Relaxed structures: Pd

In pure Pd, a fraction x of the Pd atoms was replaced by Au. Every composition used one cell of 4 atoms, and the atoms and the lattice relaxed.

PdAu (P4/mmm), relaxed in LDA (VASP):
{"group": "P4/mmm", "cell": {"a": 2.786, "c": 3.959}, "sites": [["Au", "1a", 0, 0, 0], ["Pd", "1d", 0.5, 0.5, 0.5]]}

PdAu (P4/mmm), relaxed in r2SCAN+rVV10 (VASP):
{"group": "P4/mmm", "cell": {"a": 2.823, "c": 4.021}, "sites": [["Au", "1a", 0, 0, 0], ["Pd", "1d", 0.5, 0.5, 0.5]]}
